Relaxed structures: InGa2P3

In InGa2P3, every In atom was replaced by B or Al. Each began in the structure of InGa2P3, and the atoms and the lattice relaxed within its symmetry.

InGa2P3 (Cc), relaxed in LDA:
{"group": "Cc", "cell": {"a": 6.772, "b": 11.751, "c": 6.761, "beta": 109.27}, "sites": [["Ga", "4a", 0.083, 0.2459, 0.9999], ["Ga", "4a", 0.0838, 0.083, 0.5004], ["In", "4a", 0.0838, 0.4139, 0.5007], ["P", "4a", 0.4471, 0.0932, 0.6101], ["P", "4a", 0.4509, 0.2605, 0.131], ["P", "4a", 0.4763, 0.4182, 0.6329]]}

AlGa2P3 (Cc), relaxed in LDA:
{"group": "Cc", "cell": {"a": 6.622, "b": 11.47, "c": 6.622, "beta": 109.46}, "sites": [["Al", "4a", 0.0836, 0.4165, 0.5002], ["Ga", "4a", 0.0831, 0.2495, 0.9999], ["Ga", "4a", 0.0833, 0.0833, 0.5], ["P", "4a", 0.2075, 0.0832, 0.8745], ["P", "4a", 0.2085, 0.2493, 0.3745], ["P", "4a", 0.2089, 0.416, 0.876]]}
